Relaxed structures: ZnZrF6

In ZnZrF6, every Zn atom was replaced by Cu, Cd or Hg. Each began in the structure of ZnZrF6, and the atoms and the lattice relaxed within its symmetry.

ZnZrF6 (P-31c), relaxed in r2SCAN (VASP):
{"group": "P-31c", "cell": {"a": 5.113, "c": 9.635}, "sites": [["F", "12i", 0.0348, 0.3357, 0.1233], ["Zn", "2c", "1/3", "2/3", 0.25], ["Zr", "2b", 0, 0, 0]]}

ZnZrF6 (P-31c), relaxed in SG4 (VASP):
{"group": "P-31c", "cell": {"a": 5.254, "c": 9.649}, "sites": [["F", "12i", 0.0541, 0.3351, 0.1219], ["Zn", "2c", "1/3", "2/3", 0.25], ["Zr", "2b", 0, 0, 0]]}

CuZrF6 (P-31c), spin-polarized, unstable to distortion according to a learned potential, relaxed in PBEsol (VASP):
{"group": "P-31c", "cell": {"a": 5.107, "c": 9.558}, "sites": [["Cu", "2c", "1/3", "2/3", 0.25], ["F", "12i", 0.0377, 0.3372, 0.1235], ["Zr", "2b", 0, 0, 0]]}

CdZrF6 (P-31c), relaxed in PBEsol (VASP):
{"group": "P-31c", "cell": {"a": 5.48, "c": 10.143}, "sites": [["Cd", "2c", "1/3", "2/3", 0.25], ["F", "12i", 0.0462, 0.3188, 0.1158], ["Zr", "2b", 0, 0, 0]]}

HgZrF6 (P-31c), relaxed in PBEsol (VASP):
{"group": "P-31c", "cell": {"a": 5.517, "c": 10.371}, "sites": [["F", "12i", 0.0395, 0.3142, 0.1133], ["Hg", "2c", "1/3", "2/3", 0.25], ["Zr", "2b", 0, 0, 0]]}

HgZrF6 (P-31c), relaxed in SG4 (VASP) (doubtful: it relaxed to a cell whose proportions differ from the given one's by over 8%):
{"group": "P-31c", "cell": {"a": 5.667, "c": 10.385}, "sites": [["F", "12i", 0.0615, 0.315, 0.1127], ["Hg", "2c", "1/3", "2/3", 0.25], ["Zr", "2b", 0, 0, 0]]}

CdZrF6 (P-31c), held on the lattice of ZnZrF6, relaxed in r2SCAN (VASP):
{"group": "P-31c", "cell": {"a": 5.115, "c": 9.634}, "sites": [["Cd", "2c", "1/3", "2/3", 0.25], ["F", "12i", 0.018, 0.3289, 0.6201], ["Zr", "2b", 0, 0, 0]]}

CdZrF6 (P-31c), held on the lattice of ZnZrF6, relaxed in PBEsol (VASP):
{"group": "P-31c", "cell": {"a": 5.185, "c": 9.613}, "sites": [["Cd", "2c", "1/3", "2/3", 0.25], ["F", "12i", 0.0093, 0.3206, 0.6199], ["Zr", "2b", 0, 0, 0]]}
